Relaxed structures: Ti3VC2P2

One point defect at a time was put into Ti3VC2P2: C vacancy (next to 6 Ti); P-on-C antisite (next to 3 Ti and 3 V); V-on-Ti antisite (site 3 of 3). The perfect cell has 32 atoms. Its lattice was held, and the atoms relaxed.

Ti3VC2P2 (P3m1), relaxed in r2SCAN+D3(BJ):
{"group": "P3m1", "cell": {"a": 3.135, "c": 11.242}, "sites": [["C", "1c", "2/3", "1/3", 0.1012], ["C", "1c", "2/3", "1/3", 0.5944], ["P", "1a", 0, 0, 0.3373], ["P", "1b", "1/3", "2/3", 0.8486], ["Ti", "1a", 0, 0, 0.698], ["Ti", "1a", 0, 0, 0.9998], ["Ti", "1b", "1/3", "2/3", 0.491], ["V", "1b", "1/3", "2/3", 0.1965]]}

A neutral C vacancy (next to 6 Ti) in Ti3VC2P2 (P3m1), 32-atom cell, relaxed in r2SCAN:
{"group": "P3m1", "cell": {"a": 6.306, "c": 11.293}, "sites": [["C", "1a", 0, 0, 0.1012], ["C", "3d", 0.0003, 0.5002, 0.5945], ["C", "3d", 0.0003, 0.5002, 0.1012], ["P", "1b", "1/3", "2/3", 0.847], ["P", "1c", "2/3", "1/3", 0.3383], ["P", "3d", 0.1655, 0.3309, 0.3378], ["P", "3d", 0.3302, 0.1651, 0.8479], ["Ti", "1b", "1/3", "2/3", 0.492], ["Ti", "1c", "2/3", "1/3", 0.697], ["Ti", "1c", "2/3", "1/3", 0], ["Ti", "3d", 0.1663, 0.3326, 0.0003], ["Ti", "3d", 0.1729, 0.3458, 0.7], ["Ti", "3d", 0.3452, 0.1726, 0.4887], ["V", "1b", "1/3", "2/3", 0.1964], ["V", "3d", 0.3312, 0.1656, 0.1965]]}

A neutral C vacancy (next to 6 Ti) in Ti3VC2P2 (P3m1), 32-atom cell, relaxed in PBEsol:
{"group": "P3m1", "cell": {"a": 6.22, "c": 11.294}, "sites": [["C", "1b", "1/3", "2/3", 0.1016], ["C", "3d", 0.3336, 0.1668, 0.1017], ["C", "3d", 0.3336, 0.1668, 0.5943], ["P", "1a", 0, 0, 0.3384], ["P", "1c", "2/3", "1/3", 0.8473], ["P", "3d", 0.0023, 0.5011, 0.3379], ["P", "3d", 0.1682, 0.3364, 0.848], ["Ti", "1a", 0, 0, 0.0005], ["Ti", "1a", 0, 0, 0.6963], ["Ti", "1c", "2/3", "1/3", 0.4921], ["Ti", "3d", 0.0002, 0.5001, 0.0006], ["Ti", "3d", 0.1615, 0.323, 0.4892], ["Ti", "3d", 0.5055, 0.011, 0.6992], ["V", "1c", "2/3", "1/3", 0.196], ["V", "3d", 0.1673, 0.3347, 0.1961]]}

A neutral C vacancy (next to 6 Ti) in Ti3VC2P2 (P3m1), 32-atom cell, relaxed in r2SCAN+D3(BJ):
{"group": "P3m1", "cell": {"a": 6.27, "c": 11.242}, "sites": [["C", "1b", "1/3", "2/3", 0.1012], ["C", "3d", 0.3336, 0.1668, 0.5944], ["C", "3d", 0.3336, 0.1668, 0.1013], ["P", "1a", 0, 0, 0.3385], ["P", "1c", "2/3", "1/3", 0.847], ["P", "3d", 0.0025, 0.5012, 0.3379], ["P", "3d", 0.1682, 0.3365, 0.8479], ["Ti", "1a", 0, 0, 0.6971], ["Ti", "1a", 0, 0, 0.9997], ["Ti", "1c", "2/3", "1/3", 0.4917], ["Ti", "3d", 0.0006, 0.5003, 0.0001], ["Ti", "3d", 0.1613, 0.3225, 0.4888], ["Ti", "3d", 0.5058, 0.0116, 0.6999], ["V", "1c", "2/3", "1/3", 0.1966], ["V", "3d", 0.1676, 0.3351, 0.1966]]}

A neutral P-on-C antisite (next to 3 Ti and 3 V) in Ti3VC2P2 (P3m1), 32-atom cell, relaxed in r2SCAN:
{"group": "P3m1", "cell": {"a": 6.306, "c": 11.293}, "sites": [["C", "1a", 0, 0, 0.5945], ["C", "3d", 0.0007, 0.5004, 0.5943], ["C", "3d", 0.5006, 0.0011, 0.0992], ["P", "1a", 0, 0, 0.116], ["P", "1b", "1/3", "2/3", 0.845], ["P", "1c", "2/3", "1/3", 0.3472], ["P", "3d", 0.1663, 0.3326, 0.3369], ["P", "3d", 0.3324, 0.1662, 0.8471], ["Ti", "1b", "1/3", "2/3", 0.4917], ["Ti", "1c", "2/3", "1/3", 0.6968], ["Ti", "1c", "2/3", "1/3", 0.9943], ["Ti", "3d", 0.1663, 0.3326, 0.6967], ["Ti", "3d", 0.1741, 0.3482, 0.9947], ["Ti", "3d", 0.3307, 0.1654, 0.4916], ["V", "1b", "1/3", "2/3", 0.1984], ["V", "3d", 0.3739, 0.187, 0.2006]]}

A neutral P-on-C antisite (next to 3 Ti and 3 V) in Ti3VC2P2 (P3m1), 32-atom cell, relaxed in PBEsol:
{"group": "P3m1", "cell": {"a": 6.22, "c": 11.294}, "sites": [["C", "1a", 0, 0, 0.5947], ["C", "3d", 0.0008, 0.5004, 0.5941], ["C", "3d", 0.5003, 0.0006, 0.0994], ["P", "1a", 0, 0, 0.1164], ["P", "1b", "1/3", "2/3", 0.8448], ["P", "1c", "2/3", "1/3", 0.3479], ["P", "3d", 0.1658, 0.3316, 0.3367], ["P", "3d", 0.3326, 0.1663, 0.847], ["Ti", "1b", "1/3", "2/3", 0.4918], ["Ti", "1c", "2/3", "1/3", 0.6961], ["Ti", "1c", "2/3", "1/3", 0.9951], ["Ti", "3d", 0.1664, 0.3329, 0.6961], ["Ti", "3d", 0.1738, 0.3477, 0.9949], ["Ti", "3d", 0.3307, 0.1654, 0.4921], ["V", "1b", "1/3", "2/3", 0.1974], ["V", "3d", 0.3739, 0.1869, 0.2006]]}

A neutral P-on-C antisite (next to 3 Ti and 3 V) in Ti3VC2P2 (P3m1), 32-atom cell, relaxed in r2SCAN+D3(BJ):
{"group": "P3m1", "cell": {"a": 6.27, "c": 11.242}, "sites": [["C", "1b", "1/3", "2/3", 0.5946], ["C", "3d", 0.3324, 0.1662, 0.0992], ["C", "3d", 0.3341, 0.167, 0.5943], ["P", "1a", 0, 0, 0.3474], ["P", "1b", "1/3", "2/3", 0.1159], ["P", "1c", "2/3", "1/3", 0.8449], ["P", "3d", 0.001, 0.5005, 0.3369], ["P", "3d", 0.1671, 0.3342, 0.8471], ["Ti", "1a", 0, 0, 0.6969], ["Ti", "1a", 0, 0, 0.9943], ["Ti", "1c", "2/3", "1/3", 0.4915], ["Ti", "3d", 0.0008, 0.5004, 0.6968], ["Ti", "3d", 0.168, 0.336, 0.4915], ["Ti", "3d", 0.5073, 0.0146, 0.9946], ["V", "1c", "2/3", "1/3", 0.1984], ["V", "3d", 0.1467, 0.2933, 0.2008]]}

A neutral V-on-Ti antisite (site 3 of 3) in Ti3VC2P2 (P3m1), 32-atom cell, relaxed in r2SCAN:
{"group": "P3m1", "cell": {"a": 6.306, "c": 11.293}, "sites": [["C", "1c", "2/3", "1/3", 0.1022], ["C", "1c", "2/3", "1/3", 0.5938], ["C", "3d", 0.1647, 0.3293, 0.5925], ["C", "3d", 0.1669, 0.3338, 0.1017], ["P", "1a", 0, 0, 0.8481], ["P", "1b", "1/3", "2/3", 0.3381], ["P", "3d", 0.0007, 0.5003, 0.8478], ["P", "3d", 0.328, 0.164, 0.3395], ["Ti", "1b", "1/3", "2/3", 0.0003], ["Ti", "1b", "1/3", "2/3", 0.6955], ["Ti", "3d", 0.3323, 0.1662, 0.6965], ["Ti", "3d", 0.3336, 0.1668, 0.0001], ["Ti", "3d", 0.5005, 0.001, 0.4902], ["V", "1a", 0, 0, 0.1965], ["V", "1a", 0, 0, 0.4941], ["V", "3d", 0.5001, 0.0002, 0.198]]}

A neutral V-on-Ti antisite (site 3 of 3) in Ti3VC2P2 (P3m1), 32-atom cell, relaxed in PBEsol:
{"group": "P3m1", "cell": {"a": 6.22, "c": 11.294}, "sites": [["C", "1c", "2/3", "1/3", 0.1027], ["C", "1c", "2/3", "1/3", 0.5937], ["C", "3d", 0.1647, 0.3294, 0.5922], ["C", "3d", 0.1669, 0.3339, 0.1022], ["P", "1a", 0, 0, 0.8481], ["P", "1b", "1/3", "2/3", 0.3383], ["P", "3d", 0.0007, 0.5003, 0.8477], ["P", "3d", 0.3277, 0.1638, 0.3396], ["Ti", "1b", "1/3", "2/3", 0.0009], ["Ti", "1b", "1/3", "2/3", 0.6944], ["Ti", "3d", 0.3325, 0.1663, 0.6957], ["Ti", "3d", 0.3337, 0.1668, 0.0007], ["Ti", "3d", 0.5005, 0.0011, 0.4904], ["V", "1a", 0, 0, 0.1959], ["V", "1a", 0, 0, 0.4946], ["V", "3d", 0.5001, 0.0002, 0.1976]]}

A neutral V-on-Ti antisite (site 3 of 3) in Ti3VC2P2 (P3m1), 32-atom cell, relaxed in r2SCAN+D3(BJ):
{"group": "P3m1", "cell": {"a": 6.27, "c": 11.242}, "sites": [["C", "1c", "2/3", "1/3", 0.1023], ["C", "1c", "2/3", "1/3", 0.5938], ["C", "3d", 0.1647, 0.3294, 0.5924], ["C", "3d", 0.1669, 0.3338, 0.1017], ["P", "1a", 0, 0, 0.8481], ["P", "1b", "1/3", "2/3", 0.3382], ["P", "3d", 0.0007, 0.5003, 0.8478], ["P", "3d", 0.328, 0.164, 0.3396], ["Ti", "1b", "1/3", "2/3", 0.0001], ["Ti", "1b", "1/3", "2/3", 0.6956], ["Ti", "3d", 0.3324, 0.1662, 0.6966], ["Ti", "3d", 0.3336, 0.1668, 0.9999], ["Ti", "3d", 0.5005, 0.001, 0.49], ["V", "1a", 0, 0, 0.1966], ["V", "1a", 0, 0, 0.4938], ["V", "3d", 0.5001, 0.0003, 0.1981]]}
